Relaxed structures: Mo3Ga

Biaxial strain was applied to Mo3Ga in the (001) plane. Positive strain is tensile. The atoms and the rest of the lattice relaxed, so that the only stress is the imposed one.

Mo3Ga (Pm-3n), -2% biaxial strain in the (001) plane, relaxed in PBE (VASP):
{"group": "P4_2/mmc", "cell": {"a": 4.868, "c": 5.029}, "sites": [["Ga", "2c", 0, 0.5, 0], ["Mo", "2e", 0, 0, 0.25], ["Mo", "4k", 0.249, 0.5, 0.5]]}

Mo3Ga (Pm-3n), -1% biaxial strain in the (001) plane, relaxed in PBE (VASP):
{"group": "P4_2/mmc", "cell": {"a": 4.917, "c": 4.998}, "sites": [["Ga", "2c", 0, 0.5, 0], ["Mo", "2e", 0, 0, 0.25], ["Mo", "4k", 0.2495, 0.5, 0.5]]}

Mo3Ga (Pm-3n), +1% biaxial strain in the (001) plane, relaxed in PBE (VASP):
{"group": "P4_2/mmc", "cell": {"a": 5.017, "c": 4.938}, "sites": [["Ga", "2c", 0, 0.5, 0], ["Mo", "2e", 0, 0, 0.25], ["Mo", "4k", 0.2506, 0.5, 0.5]]}

Mo3Ga (Pm-3n), +2% biaxial strain in the (001) plane, relaxed in PBE (VASP):
{"group": "P4_2/mmc", "cell": {"a": 5.066, "c": 4.91}, "sites": [["Ga", "2c", 0, 0.5, 0], ["Mo", "2e", 0, 0, 0.25], ["Mo", "4k", 0.2513, 0.5, 0.5]]}

Mo3Ga (Pm-3n), +2% biaxial strain in the (001) plane, other dimensions held, relaxed in PBE (VASP):
{"group": "P4_2/mmc", "cell": {"a": 5.066, "c": 4.967}, "sites": [["Ga", "2c", 0, 0.5, 0], ["Mo", "2e", 0, 0, 0.25], ["Mo", "4k", 0.2508, 0.5, 0.5]]}
